Relaxed structures: BaTiO3

One point defect at a time was put into BaTiO3: O vacancy (site 4 of 5); Ti interstitial. The perfect cell has 30 atoms. Its lattice was held, and the atoms relaxed.

A neutral O vacancy (site 4 of 5) in BaTiO3 (C2221), 30-atom cell, spin-polarized, relaxed in PBEsol (VASP):
29
Lattice="2.8546 -4.925 0 2.8546 4.925 0 0 0 13.8999" pbc="T T T"
O 2.886 -3.27 1.138
O 1.454 -0.799 1.139
O 4.317 -0.8 1.129
Ba 2.876 1.656 1.303
Ti 2.919 -1.603 2.074
Ba 5.705 -0.003 3.419
O 1.453 -2.45 3.472
O 4.106 -2.381 3.541
O 2.837 -0.186 3.541
Ti 2.618 -1.775 4.691
Ba 2.765 1.593 5.625
O 2.822 -3.319 5.832
O 1.377 -0.832 5.831
Ti 0.104 0.06 7.091
O 4.243 0.751 7.985
O 2.771 3.282 7.983
O 1.408 0.807 8.104
Ba 2.883 -1.627 8.356
Ti 2.919 1.678 9.159
O 4.206 2.422 10.349
O 2.887 0.161 10.414
O 1.588 2.409 10.414
Ba 0.02 0.012 10.486
Ti 2.868 1.648 11.79
Ba 2.882 -1.627 12.545
O 1.461 0.84 12.787
O 4.327 0.841 12.767
O 2.895 3.311 12.768
Ti 0.041 0.024 13.885

A neutral Ti interstitial in BaTiO3 (C2221), 30-atom cell, spin-polarized, relaxed in PBEsol (VASP):
31
Lattice="2.8546 -4.925 0 2.8546 4.925 0 0 0 13.8999" pbc="T T T"
Ti 5.524 -0.108 0.073
O 2.765 -3.348 1.058
O 1.325 -0.867 1.059
O 4.207 -0.863 1.167
Ba 2.763 1.59 1.343
Ti 2.767 -1.691 2.094
O 1.578 -2.38 3.418
O 4.191 -2.401 3.407
O 2.864 -0.106 3.406
Ba 0.039 0.022 3.396
Ti 3.007 -1.554 4.672
Ba 3.006 1.73 5.33
O 2.945 -3.186 5.75
O 1.558 -0.789 5.747
O 4.461 -0.719 5.773
Ti 0.274 0.156 6.728
O 2.025 1.165 7.608
Ba 3.217 -1.434 7.91
O 4.922 1.06 8.35
O 3.386 3.712 8.346
Ti 1.12 0.641 9.139
Ti 3.311 1.9 9.08
O 2.694 0.091 10.162
O 1.424 2.276 10.166
O 4.034 2.327 10.723
Ba 5.079 -0.359 10.852
Ti 2.555 1.47 11.815
O 1.065 0.611 12.583
Ba 2.541 -1.822 12.741
O 3.905 0.636 12.863
O 2.503 3.051 12.864
